GdRhGa (C2/m)

This crystal was modelled from LaRhGa (P-62m) by replacing La by Gd, then relaxing it anew from a structure of space group C2/m.

Structure relaxed by PBEsol in the program VASP. Also run on that structure: r2SCAN (VASP). Relaxed separately: the machine-learned potential PET-OMat-S.

Computing times, on virtual CPUs of a shared Intel Xeon server
Method | k-points | One run
PBEsol (VASP) | 9×9×7 | not given
r2SCAN (VASP) | 9×9×7 | not given
PET-OMat-S | n/a | under 1 s on 1 CPU
PBEsol+DMFT (w2dynamics) | 8×8×8 | 8.5 min on 8 CPUs
One run is the wall time to compute the 6-atom cell from scratch, at fixed geometry with those k-points, plus any analysis of its bands, orbitals and charges, which differs between methods. DMFT's k-points and times are for primitive cells, which can have fewer atoms, and one run covers its bands and all the iterations of its loop.

PBEsol: Without U the 4f levels lie too near the Fermi level. r2SCAN: Without U the 4f levels lie too near the Fermi level. The density of states is a broadened average over interpolated bands, and can be 20% or more from the value at the Fermi level itself. Bulk GdRhGa (C2/m) was computed with parallel spins. At its relaxed geometry under PBEsol, one antiparallel start ends within 15 meV per magnetic atom, so the true order is left open.

The crystal is monoclinic (C2/m). Its primitive cell in extended XYZ format, in Å:
6
Lattice="5.3116 -2.2124 0.0134 5.3116 2.2124 0.0134 -1.0431 0 5.0184" pbc="T T T"
Ga 4.143 0 1.078
Ga 5.437 0 3.967
Rh 1.246 0 4.234
Rh 8.335 0 0.811
Gd 0.967 0 1.556
Gd 8.613 0 3.489

Property | PBEsol | PET-OMat-S | r2SCAN
Formation energy (eV/atom) | −0.775 | −0.760 | n/a
Spin moment per atom (μB) | 2.34 | n/a | 2.37
Volume per atom (Å³) | 19.67 | 20.78 | n/a
Bulk modulus (GPa) | n/a | 69 | n/a
Density of states at E_F (states/eV per atom) | 0.54 | n/a | 0.47

It has no band gap in PBEsol. Dynamical mean-field theory (PBEsol+DMFT in w2dynamics; U = 4.5 eV and J = 0.67 eV on Rh d; no 4f states) describes the paramagnet at 600 K. Such results depend on U and J. The paramagnet is a Fermi liquid. It has a mass enhancement of 1.0 and no large unscreened d moment.

At 0 K, PET-OMat-S finds no imaginary vibration in a supercell of 48 atoms. In PBEsol another structure, of space group P-62m, lies 82 meV/atom lower.